Relaxed structures: InGaO3

In InGaO3, one In atom in 6 was replaced by Fe, Te or Bi. All runs used one cell of 30 atoms, in which the atoms and the lattice relaxed.

Fe substituting for In in InGaO3 (P63/mmc), 1 in 6, spin-polarized, relaxed in r2SCAN (VASP):
{"group": "P-31m", "cell": {"a": 5.725, "c": 12.028}, "sites": [["Fe", "1a", 0, 0, 0], ["Ga", "6k", 0, 0.3311, 0.2475], ["In", "1b", 0, 0, 0.5], ["In", "2c", "1/3", "2/3", 0], ["In", "2d", "1/3", "2/3", 0.5], ["O", "2e", 0, 0, 0.254], ["O", "4h", "1/3", "2/3", 0.2441], ["O", "6k", 0, 0.3162, 0.0842], ["O", "6k", 0, 0.3354, 0.4112]]}

Fe substituting for In in InGaO3 (P63/mmc), 1 in 6, spin-polarized, relaxed in PBEsol (VASP):
{"group": "P-31m", "cell": {"a": 5.724, "c": 12.024}, "sites": [["Fe", "1a", 0, 0, 0], ["Ga", "6k", 0, 0.3312, 0.2474], ["In", "1b", 0, 0, 0.5], ["In", "2c", "1/3", "2/3", 0], ["In", "2d", "1/3", "2/3", 0.5], ["O", "2e", 0, 0, 0.2542], ["O", "4h", "1/3", "2/3", 0.244], ["O", "6k", 0, 0.316, 0.0841], ["O", "6k", 0, 0.3354, 0.4112]]}

Te substituting for In in InGaO3 (P63/mmc), 1 in 6, relaxed in r2SCAN (VASP):
{"group": "P31m", "cell": {"a": 5.815, "c": 12.12}, "sites": [["Ga", "3c", 0, 0.3359, 0.2518], ["Ga", "3c", 0, 0.668, 0.7463], ["In", "1a", 0, 0, 0.5098], ["In", "2b", "1/3", "2/3", 0.4926], ["In", "2b", "1/3", "2/3", 0.9935], ["O", "1a", 0, 0, 0.2378], ["O", "1a", 0, 0, 0.7389], ["O", "2b", "1/3", "2/3", 0.2563], ["O", "2b", "1/3", "2/3", 0.7692], ["O", "3c", 0, 0.3222, 0.413], ["O", "3c", 0, 0.3678, 0.0867], ["O", "3c", 0, 0.6529, 0.5879], ["O", "3c", 0, 0.703, 0.9161], ["Te", "1a", 0, 0, 0.0122]]}

Te substituting for In in InGaO3 (P63/mmc), 1 in 6, relaxed in PBEsol (VASP):
{"group": "P31m", "cell": {"a": 5.815, "c": 12.103}, "sites": [["Ga", "3c", 0, 0.3367, 0.2521], ["Ga", "3c", 0, 0.6679, 0.7472], ["In", "1a", 0, 0, 0.5115], ["In", "2b", "1/3", "2/3", 0.4931], ["In", "2b", "1/3", "2/3", 0.9911], ["O", "1a", 0, 0, 0.234], ["O", "1a", 0, 0, 0.739], ["O", "2b", "1/3", "2/3", 0.2556], ["O", "2b", "1/3", "2/3", 0.7691], ["O", "3c", 0, 0.3212, 0.4131], ["O", "3c", 0, 0.3633, 0.0861], ["O", "3c", 0, 0.6527, 0.5883], ["O", "3c", 0, 0.6977, 0.916], ["Te", "1a", 0, 0, 0.0167]]}

Bi substituting for In in InGaO3 (P63/mmc), 1 in 6, relaxed in r2SCAN (VASP):
{"group": "P-31m", "cell": {"a": 5.829, "c": 12.089}, "sites": [["Bi", "1a", 0, 0, 0], ["Ga", "6k", 0, 0.3365, 0.2531], ["In", "1b", 0, 0, 0.5], ["In", "2c", "1/3", "2/3", 0], ["In", "2d", "1/3", "2/3", 0.5], ["O", "2e", 0, 0, 0.2438], ["O", "4h", "1/3", "2/3", 0.2574], ["O", "6k", 0, 0.3306, 0.4144], ["O", "6k", 0, 0.3576, 0.0919]]}

Bi substituting for In in InGaO3 (P63/mmc), 1 in 6, relaxed in PBEsol (VASP):
{"group": "P-31m", "cell": {"a": 5.827, "c": 12.084}, "sites": [["Bi", "1a", 0, 0, 0], ["Ga", "6k", 0, 0.3365, 0.2531], ["In", "1b", 0, 0, 0.5], ["In", "2c", "1/3", "2/3", 0], ["In", "2d", "1/3", "2/3", 0.5], ["O", "2e", 0, 0, 0.2431], ["O", "4h", "1/3", "2/3", 0.2574], ["O", "6k", 0, 0.3305, 0.4145], ["O", "6k", 0, 0.3572, 0.0917]]}
